Relaxed structures: K2Pb2O3

In K2Pb2O3, one O atom in 12 was replaced by F or Cl. All runs used one cell of 28 atoms, in which the atoms and the lattice relaxed.

K2Pb2O3 (I213), relaxed in r2SCAN:
{"group": "I2_13", "cell": {"a": 8.45}, "sites": [["K", "8a", 0.2259, 0.2259, 0.2259], ["O", "12b", 0, 0.25, 0.9644], ["Pb", "8a", 0.0067, 0.4933, 0.5067]]}

K2Pb2O3 (I213), relaxed in PBEsol:
{"group": "I2_13", "cell": {"a": 8.409}, "sites": [["K", "8a", 0.2252, 0.2252, 0.2252], ["O", "12b", 0, 0.25, 0.9595], ["Pb", "8a", 0.008, 0.492, 0.508]]}

K2Pb2O3 (I213), relaxed in r2SCAN+rVV10:
{"group": "I2_13", "cell": {"a": 8.35}, "sites": [["K", "8a", 0.2251, 0.2251, 0.2251], ["O", "12b", 0, 0.25, 0.9615], ["Pb", "8a", 0.0094, 0.4906, 0.5094]]}

F substituting for O in K2Pb2O3 (I213), 1 in 12, relaxed in r2SCAN:
28
Lattice="0 -8.5102 0 0 0 8.4262 -8.4071 -0.0001 0" pbc="T T T"
O -2.093 -3.968 0.005
Pb -4.263 -3.855 0.04
Pb -4.144 -0.4 0.04
O -6.314 -0.287 0.005
F -4.204 -6.383 0.257
K -6.46 -6.608 1.879
K -1.948 -6.157 1.879
O -0.307 -8.488 2.11
O -8.1 -4.278 2.11
K -1.871 -2.338 2.328
K -6.536 -1.917 2.328
O -4.204 -2.128 3.896
Pb -4.131 -8.461 4.157
O -6.299 -8.205 4.224
O -2.108 -4.56 4.224
Pb -4.276 -4.304 4.157
Pb -0.062 -8.446 4.278
Pb -8.345 -4.319 4.278
O 0 -2.128 4.48
K -2.267 -2.344 6.064
K -6.141 -1.911 6.064
O -4.519 -4.223 6.341
O -3.888 -0.032 6.341
K -6.031 -6.609 6.594
K -2.376 -6.157 6.594
O 0 -6.383 8.128
Pb -8.325 -4.215 8.37
Pb -0.082 -0.04 8.37

F substituting for O in K2Pb2O3 (I213), 1 in 12, relaxed in PBEsol:
28
Lattice="0.0042 -8.4519 0 0 0 8.3841 -8.3737 0.004 0" pbc="T T T"
O -2.075 -3.899 0.001
O -6.296 -0.323 0.001
Pb -4.249 -3.829 0.053
Pb -4.123 -0.392 0.053
F -4.184 -6.337 0.295
K -6.449 -6.566 1.871
K -1.919 -6.108 1.871
O -0.343 -8.425 2.101
O -8.025 -4.249 2.101
K -1.855 -2.329 2.328
K -6.517 -1.893 2.328
O -4.186 -2.111 3.841
Pb -4.101 -8.384 4.124
Pb -4.267 -4.289 4.124
O -6.271 -8.104 4.204
O -2.097 -4.57 4.204
Pb -0.069 -8.375 4.271
Pb -8.299 -4.299 4.271
O 0.001 -2.113 4.493
K -2.267 -2.331 6.027
K -6.104 -1.891 6.027
O -4.535 -4.195 6.311
O -3.837 -0.027 6.311
K -6.007 -6.57 6.557
K -2.36 -6.104 6.557
O 0.003 -6.339 8.042
Pb -8.274 -4.168 8.316
Pb -0.097 -0.054 8.316

F substituting for O in K2Pb2O3 (I213), 1 in 12, relaxed in r2SCAN+rVV10:
28
Lattice="0.0107 -8.411 0 0 0 8.3185 -8.3046 0.0104 0" pbc="T T T"
O -2.063 -3.905 0.009
O -6.236 -0.29 0.009
Pb -4.232 -3.798 0.068
Pb -4.068 -0.397 0.068
F -4.144 -6.303 0.27
K -6.378 -6.524 1.849
K -1.911 -6.082 1.849
O -0.32 -8.384 2.085
O -7.969 -4.222 2.085
K -1.837 -2.32 2.304
K -6.463 -1.875 2.304
O -4.15 -2.098 3.824
Pb -4.043 -8.334 4.08
Pb -4.245 -4.273 4.08
Pb -0.071 -8.325 4.249
O -6.208 -8.075 4.169
O -2.08 -4.531 4.169
Pb -8.217 -4.281 4.249
O 0.003 -2.103 4.443
K -2.248 -2.324 5.986
K -6.051 -1.871 5.986
O -4.486 -4.169 6.261
O -3.814 -0.026 6.261
K -5.948 -6.529 6.505
K -2.34 -6.077 6.505
O 0.008 -6.308 7.994
Pb -8.195 -4.134 8.24
Pb -0.104 -0.061 8.24

Cl substituting for O in K2Pb2O3 (I213), 1 in 12, relaxed in r2SCAN:
28
Lattice="-0.161 -8.8358 0 0 0 8.4737 -8.486 -0.1602 0" pbc="T T T"
Cl -4.364 -6.707 0.522
O -0.463 -8.832 2.123
K -6.867 -7.077 2.052
K -1.86 -6.337 2.052
O -8.264 -4.582 2.123
K -1.917 -2.446 2.303
K -6.65 -2.132 2.303
O -4.283 -2.289 3.95
Pb -4.313 -4.477 4.168
Pb -4.254 -0.101 4.168
O -6.602 -8.722 4.287
O -2.125 -4.692 4.287
Pb -8.448 -4.559 4.3
Pb -0.118 -0.019 4.3
O -0.04 -2.209 4.455
K -2.302 -2.453 6.047
K -6.264 -2.125 6.047
O -4.601 -4.477 6.342
O -3.966 -0.101 6.342
K -6.276 -7.032 6.565
K -2.451 -6.382 6.565
O -0.121 -6.627 8.252
Pb -0.266 -8.816 8.413
Pb -8.461 -4.597 8.413
O -2.13 -4.059 8.41
Pb -4.311 -3.914 8.426
Pb -4.256 -0.664 8.426
O -6.436 -0.519 8.41

Cl substituting for O in K2Pb2O3 (I213), 1 in 12, relaxed in PBEsol:
28
Lattice="-0.1358 -8.7713 0 0 0 8.4179 -8.4571 -0.1353 0" pbc="T T T"
Cl -4.33 -6.646 0.548
K -6.838 -7.002 2.032
K -1.823 -6.29 2.032
O -0.47 -8.76 2.112
O -8.19 -4.532 2.112
K -1.892 -2.429 2.297
K -6.633 -2.092 2.297
O -4.262 -2.26 3.889
Pb -4.302 -4.449 4.129
Pb -4.223 -0.072 4.129
O -6.546 -8.599 4.261
O -2.115 -4.693 4.261
Pb -8.406 -4.517 4.292
Pb -0.119 -0.004 4.292
O -0.034 -2.193 4.462
K -2.295 -2.431 6.002
K -6.23 -2.09 6.002
O -4.619 -4.444 6.305
O -3.906 -0.077 6.305
K -6.228 -6.96 6.522
K -2.432 -6.332 6.522
O -0.102 -6.578 8.153
Pb -0.251 -8.767 8.342
Pb -8.41 -4.525 8.342
O -2.108 -3.985 8.347
O -6.417 -0.536 8.347
Pb -4.291 -3.883 8.386
Pb -4.234 -0.638 8.386

Cl substituting for O in K2Pb2O3 (I213), 1 in 12, relaxed in r2SCAN+rVV10:
28
Lattice="-0.1319 -8.7263 0 0 0 8.3534 -8.3776 -0.1322 0" pbc="T T T"
Cl -4.288 -6.611 0.532
K -6.773 -6.962 2.019
K -1.803 -6.26 2.019
O -8.113 -4.491 2.093
O -0.331 -0.005 2.093
K -1.878 -2.42 2.277
K -6.565 -2.075 2.277
O -4.222 -2.248 3.87
Pb -4.298 -8.786 4.077
Pb -4.278 -4.436 4.077
O -6.481 -8.571 4.226
O -2.094 -4.651 4.226
Pb -0.266 -8.724 4.268
Pb -8.31 -4.498 4.268
O -0.033 -2.182 4.426
K -2.281 -2.428 5.964
K -6.163 -2.067 5.964
O -4.576 -4.422 6.25
O -3.867 -0.074 6.25
K -6.169 -6.909 6.462
K -2.406 -6.312 6.462
O -0.099 -6.545 8.104
Pb -8.325 -4.489 8.266
O -2.104 -4.005 8.303
Pb -4.283 -3.854 8.332
Pb -4.16 -0.641 8.332
O -6.34 -0.49 8.303
Pb -0.118 -0.006 8.266
